Relaxed structures: Ba2MgSi2O7

In Ba2MgSi2O7, one Si atom in 8 was replaced by Ge or Sn. All runs used one cell of 48 atoms, in which the atoms and the lattice relaxed.

Ba2MgSi2O7 (P-421m), relaxed in r2SCAN+D3(BJ):
{"group": "P-42_1m", "cell": {"a": 8.184, "c": 5.406}, "sites": [["Ba", "4e", 0.1644, 0.6644, 0.4899], ["Mg", "2a", 0, 0, 0], ["O", "2c", 0, 0.5, 0.862], ["O", "4e", 0.1411, 0.3589, 0.2518], ["O", "8f", 0.0778, 0.1939, 0.8215], ["Si", "4e", 0.1375, 0.3625, 0.955]]}

Ge substituting for Si in Ba2MgSi2O7 (P-421m), 1 in 8, relaxed in HSE06:
48
Lattice="8.2342 -0.0008 5.4426 -0.0027 8.2361 5.4455 -8.2361 0.0027 5.4455" pbc="T T T"
Ba -1.374 2.755 2.788
O 1.147 2.97 4.075
O -1.613 0.648 4.476
O -3.48 2.518 4.483
O -4.125 0.008 4.67
Si -2.999 1.128 5.194
Si 5.249 1.123 5.2
Mg -0.007 0.006 5.432
Mg -4.084 4.131 5.445
Mg -0.014 8.201 5.445
Si 1.125 2.992 5.68
Si -1.123 5.239 5.696
O 0.002 4.114 6.204
O 0.645 1.602 6.388
O 2.515 3.472 6.388
O -2.502 4.757 6.421
O -0.64 6.619 6.421
O -7.62 1.513 6.486
O -5.629 3.503 6.486
O 5.275 1.148 6.804
O -2.969 1.151 6.799
O 2.966 7.085 6.799
Ba 2.769 1.347 8.061
Ba -5.475 1.358 8.144
Ba -2.752 6.868 8.12
Ba -1.38 2.753 8.202
Ba -6.874 5.494 8.234
Ba 1.364 5.496 8.202
O 1.153 2.964 9.4
O -1.157 5.274 9.54
O 7.071 5.279 9.536
O -1.602 0.645 9.928
O -3.471 2.513 9.933
O -4.767 5.732 9.921
O 3.472 5.718 9.928
O -6.638 7.599 9.928
O 1.603 7.588 9.933
O 4.118 8.232 10.133
Si -5.248 7.118 10.639
Si 2.991 7.104 10.645
Mg -4.126 4.126 10.877
Ge 1.146 2.971 11.12
Si -1.156 5.273 11.146
O -0.047 4.164 11.72
O -2.55 4.796 11.848
O -0.679 6.667 11.848
O 2.966 7.078 12.25
Ba -2.764 6.88 13.554

Ge substituting for Si in Ba2MgSi2O7 (P-421m), 1 in 8, relaxed in PBEsol:
48
Lattice="8.2186 -0.0005 5.3965 -0.0022 8.2203 5.3991 -8.2203 0.0022 5.3991" pbc="T T T"
Ba -1.365 2.756 2.763
O 1.148 2.961 4.023
O -1.6 0.646 4.414
O -3.476 2.521 4.419
O -4.116 0.007 4.615
Si -2.988 1.131 5.145
Si 5.246 1.127 5.151
Mg -0.006 0.007 5.386
Mg -4.077 4.123 5.396
Mg -0.014 8.186 5.396
Si 1.129 2.981 5.638
Si -1.127 5.236 5.652
O 0.002 4.107 6.168
O 0.643 1.59 6.361
O 2.519 3.467 6.361
O -2.507 4.748 6.39
O -0.638 6.616 6.39
O -7.608 1.5 6.461
O -5.609 3.499 6.461
O 5.271 1.148 6.766
O -2.962 1.151 6.76
O 2.958 7.071 6.76
Ba 2.772 1.337 7.994
Ba -5.458 1.349 8.076
Ba -1.372 2.754 8.131
Ba 1.355 5.481 8.131
Ba -2.752 6.861 8.052
Ba -6.868 5.476 8.162
O 1.153 2.956 9.296
O -1.156 5.265 9.438
O 7.055 5.272 9.435
O -1.589 0.644 9.817
O -3.466 2.517 9.825
O -4.758 5.712 9.813
O 3.465 5.698 9.817
O -6.632 7.587 9.818
O 1.592 7.575 9.825
O 4.112 8.215 10.033
Si -5.243 7.099 10.544
Si 2.98 7.084 10.55
Mg -4.118 4.118 10.785
Ge 1.152 2.957 11.028
Si -1.157 5.266 11.054
O -0.046 4.155 11.638
O -2.553 4.785 11.771
O -0.676 6.662 11.771
O 2.959 7.059 12.165
Ba -2.765 6.874 13.439

Ge substituting for Si in Ba2MgSi2O7 (P-421m), 1 in 8, relaxed in r2SCAN:
48
Lattice="8.2344 -0.0008 5.4399 -0.0026 8.2363 5.4428 -8.2363 0.0026 5.4428" pbc="T T T"
Ba -1.368 2.762 2.785
O 1.15 2.967 4.069
O -1.611 0.647 4.474
O -3.485 2.518 4.479
O -4.123 0.007 4.678
Si -2.998 1.13 5.194
Si 5.252 1.124 5.201
Mg -0.007 0.007 5.43
Mg -4.085 4.131 5.44
Mg -0.014 8.202 5.44
Si 1.127 2.99 5.676
Si -1.125 5.242 5.689
O 0.002 4.115 6.191
O 0.642 1.602 6.388
O 2.515 3.475 6.388
O -2.504 4.755 6.416
O -0.639 6.621 6.416
O -7.624 1.51 6.487
O -5.627 3.507 6.487
O 5.282 1.149 6.807
O -2.968 1.154 6.801
O 2.963 7.085 6.801
Ba 2.776 1.34 8.059
Ba -5.469 1.352 8.141
Ba -2.757 6.874 8.116
Ba -1.375 2.76 8.198
Ba -6.882 5.488 8.228
Ba 1.357 5.492 8.198
O 1.156 2.961 9.389
O -1.159 5.276 9.527
O 7.068 5.282 9.524
O -1.6 0.643 9.921
O -3.474 2.514 9.93
O -4.767 5.731 9.917
O 3.474 5.717 9.921
O -6.638 7.604 9.922
O 1.603 7.591 9.93
O 4.119 8.231 10.14
Si -5.25 7.117 10.637
Si 2.99 7.101 10.643
Mg -4.127 4.126 10.872
Ge 1.15 2.966 11.113
Si -1.157 5.273 11.136
O -0.046 4.163 11.703
O -2.551 4.793 11.842
O -0.676 6.667 11.842
O 2.965 7.071 12.25
Ba -2.77 6.887 13.547

Ge substituting for Si in Ba2MgSi2O7 (P-421m), 1 in 8, relaxed in r2SCAN+D3(BJ):
48
Lattice="8.2043 -0.0006 5.4215 -0.0024 8.2061 5.4242 -8.2061 0.0024 5.4242" pbc="T T T"
Ba -1.361 2.756 2.775
O 1.15 2.952 4.052
O -1.601 0.645 4.453
O -3.473 2.512 4.457
O -4.108 0.006 4.663
Si -2.984 1.129 5.175
Si 5.236 1.123 5.182
Mg -0.007 0.008 5.411
Mg -4.07 4.116 5.421
Mg -0.014 8.172 5.421
Si 1.125 2.977 5.658
Si -1.124 5.226 5.671
O 0.002 4.1 6.168
O 0.639 1.592 6.372
O 2.51 3.463 6.372
O -2.499 4.738 6.4
O -0.636 6.601 6.4
O -7.596 1.501 6.472
O -5.603 3.494 6.472
O 5.267 1.149 6.787
O -2.954 1.154 6.78
O 2.948 7.056 6.78
Ba 2.769 1.333 8.032
Ba -5.446 1.344 8.114
Ba -2.75 6.852 8.088
Ba -1.368 2.753 8.17
Ba -6.86 5.465 8.2
Ba 1.349 5.469 8.17
O 1.156 2.946 9.354
O -1.158 5.26 9.492
O 7.039 5.267 9.488
O -1.59 0.641 9.88
O -3.462 2.508 9.89
O -4.749 5.706 9.877
O 3.461 5.692 9.88
O -6.617 7.577 9.881
O 1.594 7.563 9.89
O 4.105 8.2 10.108
Si -5.233 7.088 10.599
Si 2.976 7.072 10.606
Mg -4.112 4.111 10.835
Ge 1.15 2.952 11.075
Si -1.155 5.256 11.099
O -0.045 4.147 11.661
O -2.545 4.775 11.807
O -0.673 6.647 11.807
O 2.951 7.041 12.211
Ba -2.763 6.864 13.502

Sn substituting for Si in Ba2MgSi2O7 (P-421m), 1 in 8, relaxed in HSE06:
48
Lattice="8.2611 0.0017 5.4794 -0.0008 8.2636 5.4832 -8.2636 0.0008 5.4832" pbc="T T T"
Ba 2.779 1.352 2.773
Ba -1.395 2.762 2.825
O 1.134 2.997 4.084
O -1.638 0.655 4.499
O -3.501 2.533 4.531
O -4.156 0.024 4.688
Si -3.023 1.131 5.226
Si 5.277 1.124 5.241
Mg -0.018 0.009 5.445
Mg -4.046 4.162 5.51
Mg -0.031 8.177 5.51
Si 1.129 3.002 5.691
Si -1.116 5.247 5.746
O 0.012 4.12 6.235
O 0.655 1.603 6.38
O 2.529 3.476 6.38
O -2.482 4.765 6.49
O -0.633 6.613 6.49
O -7.681 1.382 6.651
O -5.514 3.55 6.651
O -2.984 1.138 6.832
O 5.297 1.15 6.847
O 2.994 7.116 6.832
Ba 2.795 1.336 8.029
Ba -1.404 2.754 8.219
Ba 1.378 5.536 8.219
Ba -2.751 6.883 8.194
Ba -6.894 5.527 8.309
O 1.147 2.984 9.243
O -1.162 5.293 9.633
O 7.083 5.312 9.625
O -1.594 0.651 10.014
O -3.473 2.511 10.011
O 3.48 5.726 10.014
O -4.787 5.77 9.982
O -6.665 7.633 10.014
O 1.62 7.604 10.011
O 4.145 8.25 10.219
Si 3.007 7.118 10.725
Si -5.263 7.155 10.709
Mg -4.141 4.15 10.928
Sn 1.189 2.943 11.149
Si -1.194 5.325 11.242
O -0.105 4.236 11.872
O -2.602 4.856 11.923
O -0.725 6.734 11.923
O 2.981 7.098 12.33
Ba -2.778 6.91 13.646

Sn substituting for Si in Ba2MgSi2O7 (P-421m), 1 in 8, relaxed in PBEsol:
48
Lattice="8.2426 0.0017 5.4379 0.0022 8.2421 5.4371 -8.2421 -0.0022 5.4371" pbc="T T T"
Ba 2.778 1.344 2.749
Ba -1.38 2.758 2.799
O 1.138 2.985 4.036
O -1.625 0.651 4.449
O -3.496 2.535 4.462
O -4.148 0.025 4.631
Si -3.014 1.136 5.181
Si 5.277 1.123 5.197
Mg -0.017 0.005 5.406
Mg -4.034 4.153 5.456
Mg -0.031 8.156 5.456
Si 1.135 2.987 5.653
Si -1.116 5.238 5.704
O 0.014 4.108 6.203
O 0.656 1.586 6.357
O 2.536 3.466 6.357
O -2.484 4.752 6.462
O -0.63 6.606 6.462
O -7.668 1.37 6.616
O -5.492 3.546 6.616
O -2.986 1.143 6.796
O 5.303 1.138 6.813
O 2.979 7.109 6.796
Ba 2.801 1.321 7.965
Ba -2.747 6.869 8.13
Ba -1.398 2.753 8.151
Ba -6.878 5.5 8.236
Ba 1.369 5.52 8.151
O 1.144 2.978 9.128
O -1.158 5.28 9.538
O 7.067 5.3 9.531
O -1.578 0.641 9.897
O -3.456 2.512 9.916
O -4.771 5.745 9.886
O 3.481 5.701 9.897
O -6.655 7.616 9.9
O 1.61 7.578 9.916
O 4.137 8.229 10.124
Si -5.256 7.134 10.618
Si 3.001 7.088 10.634
Mg -4.125 4.137 10.843
Sn 1.2 2.922 11.046
Si -1.189 5.311 11.157
O -0.096 4.218 11.793
O -2.598 4.838 11.856
O -0.716 6.72 11.856
O 2.987 7.062 12.25
Ba -2.774 6.896 13.538

Sn substituting for Si in Ba2MgSi2O7 (P-421m), 1 in 8, relaxed in r2SCAN:
48
Lattice="8.2613 0.0028 5.4763 0.0013 8.2628 5.4786 -8.2628 -0.0013 5.4786" pbc="T T T"
Ba 2.787 1.345 2.777
Ba -1.39 2.771 2.82
O 1.137 2.995 4.078
O -1.635 0.658 4.496
O -3.511 2.531 4.526
O -4.151 0.019 4.69
Si -3.022 1.132 5.224
Si 5.282 1.125 5.242
Mg -0.017 0.011 5.441
Mg -4.047 4.161 5.504
Mg -0.029 8.179 5.504
Si 1.131 3.001 5.687
Si -1.117 5.249 5.736
O 0.011 4.121 6.222
O 0.653 1.603 6.38
O 2.529 3.479 6.38
O -2.483 4.764 6.481
O -0.632 6.615 6.481
O -7.686 1.375 6.66
O -5.507 3.554 6.66
O -2.986 1.139 6.832
O 5.307 1.15 6.849
O 2.993 7.118 6.832
Ba 2.804 1.328 8.029
Ba -1.401 2.76 8.212
Ba 1.372 5.533 8.213
Ba -2.756 6.888 8.184
Ba -6.902 5.52 8.299
O 1.151 2.981 9.226
O -1.16 5.292 9.615
O 7.082 5.314 9.609
O -1.591 0.649 10.003
O -3.475 2.509 10.007
O 3.483 5.723 10.003
O -4.788 5.766 9.975
O -6.662 7.642 10.004
O 1.623 7.608 10.007
O 4.151 8.245 10.225
Si 3.009 7.113 10.721
Si -5.263 7.153 10.703
Mg -4.142 4.148 10.919
Sn 1.202 2.93 11.139
Si -1.191 5.323 11.226
O -0.1 4.232 11.85
O -2.599 4.851 11.911
O -0.719 6.731 11.911
O 2.984 7.088 12.328
Ba -2.781 6.913 13.636

Sn substituting for Si in Ba2MgSi2O7 (P-421m), 1 in 8, relaxed in r2SCAN+D3(BJ):
48
Lattice="8.2304 0.0032 5.4586 0.0024 8.2312 5.4597 -8.2312 -0.0024 5.4597" pbc="T T T"
Ba 2.779 1.338 2.769
Ba -1.382 2.765 2.809
O 1.137 2.98 4.062
O -1.625 0.655 4.478
O -3.501 2.525 4.502
O -4.136 0.019 4.674
Si -3.01 1.131 5.205
Si 5.267 1.122 5.225
Mg -0.017 0.01 5.423
Mg -4.031 4.146 5.484
Mg -0.029 8.148 5.484
Si 1.13 2.987 5.67
Si -1.115 5.231 5.718
O 0.012 4.105 6.201
O 0.651 1.592 6.366
O 2.525 3.466 6.366
O -2.477 4.746 6.465
O -0.629 6.594 6.465
O -7.657 1.365 6.642
O -5.482 3.541 6.642
O -2.975 1.139 6.812
O 5.296 1.146 6.83
O 2.977 7.091 6.812
Ba 2.798 1.319 8.002
Ba -1.394 2.753 8.185
Ba 1.364 5.511 8.185
Ba -2.746 6.863 8.157
Ba -6.879 5.496 8.269
O 1.149 2.968 9.188
O -1.158 5.275 9.579
O 7.053 5.297 9.574
O -4.77 5.74 9.937
O -1.579 0.645 9.96
O -3.46 2.502 9.97
O 3.472 5.696 9.96
O -6.639 7.615 9.962
O 1.615 7.577 9.97
O 4.137 8.213 10.194
Si -5.245 7.124 10.665
Si 2.997 7.081 10.684
Mg -4.124 4.132 10.883
Sn 1.205 2.912 11.099
Si -1.186 5.303 11.189
O -0.096 4.213 11.806
O -2.591 4.83 11.878
O -0.713 6.707 11.878
O 2.973 7.052 12.29
Ba -2.772 6.889 13.591
